Tetragonal NiAg3 from first principles

This crystal was modelled from IrPt3 (P4/nmm) by replacing Ir by Ni, then replacing Pt by Ag.

Method
PBEsol: plane-wave DFT (VASP), gave the structure
PET-OMat-S: machine-learned potential, relaxed for itself

Computing times, on virtual CPUs of a shared Intel Xeon server
Method | k-points | One run
PBEsol (VASP) | 14×14×3 | not given
MS2 (VASP) | 14×14×3 | not given
PET-OMat-S | n/a | under 1 s on 1 CPU
PBEsol+DMFT (w2dynamics) | 12×12×2 | 7.3 min on 8 CPUs
One run is the wall time to compute the 8-atom cell from scratch, at fixed geometry with those k-points, plus any analysis of its bands, orbitals and charges, which differs between methods. DMFT's k-points and times are for primitive cells, which can have fewer atoms, and one run covers its bands and all the iterations of its loop.

The anisotropy is the energy with the spins across an axis, as a mean over such directions, less that with them along it. Here that axis is the crystal's main axis of symmetry. It is the spin-orbit part alone, with no dipolar or shape energy, for a perfectly ordered crystal at 0 K, from the magnetic force theorem on a finer k-mesh than the one listed (in the first method, 23×23×5). In tests on 17 metals, PBEsol gave the measured sign for 16, but came within a factor of two for only 10. Bulk NiAg3 was computed with parallel spins. At its relaxed geometry under PBEsol, the lower of two antiparallel starts ends within 15 meV per magnetic atom, so the true order is left open.

Structure
The crystal is tetragonal (P4/nmm). Its primitive cell in JSON:
{"lattice_angstrom": [[2.8462, 0.0, 0.0], [0.0, 2.8462, 0.0], [0.0, 0.0, 14.8714]], "species": ["Ni", "Ni", "Ag", "Ag", "Ag", "Ag", "Ag", "Ag"], "fractional": [[0.5, 0.0, 0.0407], [0.0, 0.5, 0.9593], [0.5, 0.0, 0.2943], [0.0, 0.5, 0.7057], [0.5, 0.0, 0.5686], [0.0, 0.5, 0.4314], [0.5, 0.0, 0.8428], [0.0, 0.5, 0.1572]]}

Properties
Formation energy (eV/atom): PBEsol gives 0.078, PET-OMat-S gives 0.078
Spin moment per atom (μB): PBEsol gives 0.10
Volume per atom (Å³): PBEsol gives 15.06, PET-OMat-S gives 15.99
Magnetocrystalline anisotropy (positive for an easy axis), in meV/atom: PBEsol gives −0.005

It has no band gap in PBEsol, and the states at the Fermi level are mainly Ni d. Dynamical mean-field theory (PBEsol+DMFT in w2dynamics; U = 8.5 eV and J = 0.93 eV on Ni d) describes the paramagnet at 600 K. Such results depend on U and J. The paramagnet is a Fermi liquid. It has a mass enhancement of 2.0 and no large unscreened d moment.

Stability
At 0 K, PET-OMat-S finds no imaginary vibration in a supercell of 32 atoms. In PBEsol it is unstable against its elements.